Tetragonal ZnTa2Se6 from first principles

ZnTa2Se6 was built from ZnTa2O6 (P42/mnm) by replacing O by Se.

How was it computed?
Structure relaxed by r2SCAN in our DFT code. Also run on that structure: OFR2 (VASP). Relaxed separately: PBEsol (our DFT code) and the machine-learned potential SevenNet-0.

Computing times, on virtual CPUs of a shared AMD EPYC server
Method | k-points | One run
r2SCAN (our DFT code) | 6×6×3 | 77 s on 2 CPUs
r2SCAN (GPAW) | 6×6×3 | not given
PBEsol (our DFT code) | 6×6×3 | 98 s on 1 CPU
OFR2 (VASP) | 6×6×3 | not given
r2SCAN (our DFT code, second run) | 6×6×3 | 45 s on 2 CPUs
SevenNet-0 | n/a | under 1 s on 1 CPU
One run is the wall time to compute the 18-atom cell from scratch, at fixed geometry with those k-points, plus any analysis of its bands, orbitals and charges, which differs between methods.

A machine-learned potential finds that this structure, once disturbed, distorts and gains at least 26 meV per atom. OFR2 is an orbital-free form of r2SCAN, made for metals, which takes the density's Laplacian in place of the kinetic energy density. The density of states is a broadened average over interpolated bands, and can be 20% or more from the value at the Fermi level itself.

Where are the atoms?
{"space_group": "P42/mnm (No. 136)", "abc_angstrom": [6.174, 6.174, 11.116], "angles": [90, 90, 90], "sites": [["Se", "4f", 0.298, 0.298, 0], ["Se", "8j", 0.2988, 0.2988, 0.3284], ["Zn", "2a", 0, 0, 0], ["Ta", "4e", 0, 0, 0.3392]]}

What does the calculation predict?
Property | Method and value
Formation energy (eV/atom) | r2SCAN gives −0.628, PBEsol gives −0.490, SevenNet-0 gives −0.530
Volume per atom (Å³) | r2SCAN gives 23.54, PBEsol gives 22.81, SevenNet-0 gives 24.18
Density of states within 0.4 eV of E_F (states/eV per atom) | r2SCAN gives 0.26, PBEsol gives 0.37, OFR2 gives 0.31
Highest phonon at Γ (cm⁻¹) | PBEsol gives 258, SevenNet-0 gives 255

It has no band gap in r2SCAN, and the states at the Fermi level are mainly Se p and Ta d.

What is known of its stability?
At 0 K, PBEsol finds a vibration that is very soft or unstable.